Relaxed structures: RhCo4Ga5

Films of RhCo4Ga5 with (110) faces were cut to different thicknesses. Each has the bulk's composition, and bare surfaces. The in-plane lattice was held at the bulk's, and all atoms relaxed.

The (110) surface of RhCo4Ga5 (P4/mmm), 4.1 Å film, spin-polarized, relaxed in PBEsol:
20
Lattice="14.2536 0 0 0 4.0797 0 0 0 15.0398" pbc="T T F"
Ga 1.504 0 6.33
Ga 4.399 0 6.265
Ga 7.127 0 6.262
Ga 9.854 0 6.265
Ga 12.749 0 6.33
Rh 0 2.04 6.537
Co 5.761 2.04 6.682
Co 8.493 2.04 6.682
Co 3.001 2.04 6.753
Co 11.252 2.04 6.753
Co 3.001 0 8.287
Co 11.252 0 8.287
Co 5.761 0 8.358
Co 8.493 0 8.358
Rh 0 0 8.503
Ga 1.504 2.04 8.709
Ga 12.749 2.04 8.709
Ga 4.399 2.04 8.775
Ga 7.127 2.04 8.777
Ga 9.854 2.04 8.775

The (110) surface of RhCo4Ga5 (P4/mmm), 4.1 Å film, spin-polarized, relaxed in r2SCAN (doubtful):
20
Lattice="14.2864 0 0 0 4.1032 0 0 0 15.0398" pbc="T T F"
Ga 7.143 0 6.127
Ga 4.431 0 6.33
Ga 9.856 0 6.33
Ga 1.464 0 6.371
Ga 12.822 0 6.371
Rh 0 2.052 6.486
Co 2.964 2.052 6.619
Co 5.837 2.052 6.612
Co 8.449 2.052 6.612
Co 11.323 2.052 6.619
Co 2.964 0 8.421
Co 5.837 0 8.428
Co 8.449 0 8.428
Co 11.323 0 8.421
Rh 0 0 8.554
Ga 1.464 2.052 8.668
Ga 4.431 2.052 8.71
Ga 9.856 2.052 8.71
Ga 12.822 2.052 8.668
Ga 7.143 2.052 8.913

The (110) surface of RhCo4Ga5 (P4/mmm), 6.1 Å film, spin-polarized, relaxed in PBEsol:
30
Lattice="14.2536 0 0 0 4.0797 0 0 0 17.0797" pbc="T T F"
Ga 1.559 0 6.359
Ga 4.346 0 6.387
Ga 7.127 0 6.374
Ga 9.907 0 6.387
Ga 12.695 0 6.359
Rh 0 2.04 6.526
Co 2.952 2.04 6.624
Co 5.735 2.04 6.616
Co 8.518 2.04 6.616
Co 11.302 2.04 6.624
Rh 0 0 8.54
Co 2.937 0 8.54
Co 5.738 0 8.54
Co 8.516 0 8.54
Co 11.317 0 8.54
Ga 1.525 2.04 8.54
Ga 4.34 2.04 8.54
Ga 7.127 2.04 8.54
Ga 9.914 2.04 8.54
Ga 12.729 2.04 8.54
Co 2.952 2.04 10.455
Co 5.735 2.04 10.464
Co 8.518 2.04 10.464
Co 11.302 2.04 10.455
Rh 0 2.04 10.553
Ga 1.559 0 10.721
Ga 4.346 0 10.693
Ga 7.127 0 10.706
Ga 9.907 0 10.693
Ga 12.695 0 10.721

The (110) surface of RhCo4Ga5 (P4/mmm), 8.2 Å film, spin-polarized, relaxed in PBEsol:
40
Lattice="14.2536 0 0 0 4.0797 0 0 0 19.1195" pbc="T T F"
Ga 1.571 0 6.315
Ga 12.683 0 6.315
Ga 4.355 0 6.361
Ga 7.127 0 6.358
Ga 9.898 0 6.361
Rh 0 2.04 6.509
Co 2.972 2.04 6.634
Co 11.281 2.04 6.634
Co 5.735 2.04 6.653
Co 8.519 2.04 6.653
Rh 0 0 8.538
Ga 1.532 2.04 8.522
Ga 12.722 2.04 8.522
Co 2.918 0 8.562
Co 5.729 0 8.558
Co 8.525 0 8.558
Co 11.335 0 8.562
Ga 4.329 2.04 8.573
Ga 7.127 2.04 8.573
Ga 9.925 2.04 8.573
Ga 4.329 0 10.546
Ga 7.127 0 10.546
Ga 9.925 0 10.546
Ga 1.532 0 10.597
Ga 12.722 0 10.597
Rh 0 2.04 10.582
Co 2.918 2.04 10.558
Co 5.729 2.04 10.562
Co 8.525 2.04 10.562
Co 11.335 2.04 10.558
Co 2.972 0 12.486
Co 5.735 0 12.467
Co 8.519 0 12.467
Co 11.281 0 12.486
Rh 0 0 12.61
Ga 1.571 2.04 12.804
Ga 4.355 2.04 12.758
Ga 7.127 2.04 12.761
Ga 9.898 2.04 12.758
Ga 12.683 2.04 12.804

The (110) surface of RhCo4Ga5 (P4/mmm), 8.2 Å film, spin-polarized, relaxed in r2SCAN (doubtful):
40
Lattice="14.2864 0 0 0 4.1032 0 0 0 19.1195" pbc="T T F"
Ga 1.537 0 6.313
Ga 12.749 0 6.313
Ga 4.339 0 6.4
Ga 7.143 0 6.407
Ga 9.947 0 6.4
Rh 0 2.052 6.48
Co 2.944 2.052 6.547
Co 11.342 2.052 6.547
Co 5.746 2.052 6.566
Co 8.54 2.052 6.566
Rh 0 0 8.542
Ga 1.528 2.052 8.5
Ga 4.326 2.052 8.536
Ga 7.143 2.052 8.549
Ga 9.961 2.052 8.536
Ga 12.758 2.052 8.5
Co 2.932 0 8.579
Co 5.741 0 8.565
Co 8.545 0 8.565
Co 11.355 0 8.579
Co 2.932 2.052 10.541
Co 11.355 2.052 10.541
Ga 1.528 0 10.619
Ga 4.326 0 10.583
Ga 7.143 0 10.57
Ga 9.961 0 10.583
Ga 12.758 0 10.619
Rh 0 2.052 10.578
Co 5.741 2.052 10.554
Co 8.545 2.052 10.554
Rh 0 0 12.64
Co 2.944 0 12.572
Co 5.746 0 12.554
Co 8.54 0 12.554
Co 11.342 0 12.572
Ga 4.339 2.052 12.72
Ga 7.143 2.052 12.712
Ga 9.947 2.052 12.72
Ga 1.537 2.052 12.806
Ga 12.749 2.052 12.806
